Crystal record: HfGeZr2Se8 (P-42m)

This crystal was modelled from HfZrO4 (Pban; itself made from ZrO2 by substitution) by replacing 50% of the Hf by Ge in an ordered pattern, then replacing O by Se.

Method
VASP relaxed the cell in PBE, with PBE PAW potentials (Ge_d, Se, Zr_sv, Hf_pv), a 520 eV cutoff, Gaussian smearing of 0.02 eV. That geometry also served for the hybrid PBE0@PBE (GPAW) and revTPSS (VASP). A copy was also relaxed with the machine-learned potential SevenNet-l3i5.

Computing times, on virtual CPUs of a shared server
Method | k-points | One run
PBE (VASP) | 4×4×4 | not given
revTPSS (VASP) | 4×4×4 | not given
PBE0@PBE (GPAW) | 2×2×2 | 2.5 min on 4 CPUs
SevenNet-l3i5 | n/a | under 1 s on 1 CPU
One run is the wall time to compute the 12-atom cell from scratch, at fixed geometry with those k-points, plus any analysis of its bands, orbitals and charges, which differs between methods.

Structure
The crystal is tetragonal (P-42m). Its primitive cell in extended XYZ format, in Å:
12
Lattice="6.5804 0 0 0 6.5804 0 0 0 6.5016" pbc="T T T"
Se 4.595 4.595 4.58
Se 5.162 1.418 5.062
Se 4.595 1.986 1.922
Se 5.162 5.162 1.44
Se 1.986 4.595 1.922
Se 1.418 1.418 1.44
Se 1.986 1.986 4.58
Se 1.418 5.162 5.062
Zr 3.29 0 3.251
Zr 0 3.29 3.251
Ge 0 0 0
Hf 3.29 3.29 0

Hf has 8 Se at 2.66 to 3.01 Å; Zr has 8 Se at 2.72 to 2.97 Å; Ge has 4 Se at 2.47 Å.

Properties
Property | Method and value
Band gap (eV) | PBE gives 0.12, PBE0@PBE gives 1.48, revTPSS gives 0.25
Formation energy (eV/atom) | PBE gives −0.880, SevenNet-l3i5 gives −0.876
Volume per atom (Å³) | PBE gives 23.46, SevenNet-l3i5 gives 23.96
Bulk modulus (GPa) | SevenNet-l3i5 gives 80

Stability
At 0 K, SevenNet-l3i5 finds no imaginary vibration at the zone centre.